Crystal record: CdZnGe2O6 (R3)

This crystal was built from CdZnSn2O6 (R3; itself made from CdSnO3 by substitution) by replacing Sn by Ge.

Method
Structure relaxed by PBE in our DFT code. Also run on that structure: the hybrid HSE06 (VASP). Relaxed separately: the machine-learned potential MACE-MPA-0.

Computing times, on virtual CPUs of a shared Intel Xeon (Granite Rapids) server
Method | k-points | One run
PBE (our DFT code) | 6×6×6 | 73 s on 1 CPU
r2SCAN (our DFT code) | 6×6×6 | 35 s on 1 CPU
HSE06 (VASP) | 3×3×3 | not given
MACE-MPA-0 | n/a | under 1 s on 1 CPU
One run is the wall time to compute the 10-atom cell from scratch, at fixed geometry with those k-points, plus any analysis of its bands, orbitals and charges, which differs between methods.

The HSE06 k-mesh misses a band edge, which was reached by a step of 0.11 eV along the PBE bands. In PBE, the valence edge lies off the points of symmetry and was only roughly located, which at times puts the hole mass 10% or more off.

Properties
Property | Method and value
Band gap (eV) | PBE gives 1.83, HSE06 gives 3.51
Formation energy (eV/atom) | PBE gives −1.459, MACE-MPA-0 gives −1.634
Volume per atom (Å³) | PBE gives 11.77, MACE-MPA-0 gives 11.75
Bulk modulus (GPa) | PBE gives 90, MACE-MPA-0 gives 75
Harmonic-mean electron mass (m_e) | PBE gives 0.220
Harmonic-mean hole mass (m_e) | PBE gives 2.25

In PBE the gap is indirect; the valence edge is mainly O p. r2SCAN in our DFT code disagrees on the volume per atom, giving 10.61 Å³. Local-orbital PBEsol in the program CP2K disagrees on the volume per atom, giving 10.92 Å³.

Stability
At 0 K, PBE finds no imaginary vibration at the zone centre.

Structure
data_CdZnGe2O6
_symmetry_space_group_name_H-M 'R3'
_symmetry_Int_Tables_number 146
_cell_length_a 5.12
_cell_length_b 5.12
_cell_length_c 15.55
_cell_angle_alpha 90
_cell_angle_beta 90
_cell_angle_gamma 120
loop_
_atom_site_label
_atom_site_fract_x
_atom_site_fract_y
_atom_site_fract_z
O1 0.3267 0.2882 0.2278
O2 0.342 0.0444 0.0904
Zn1 0 0 0.4127
Cd1 0 0 0.6358
Ge1 0 0 0.8365
Ge2 0 0 0.1604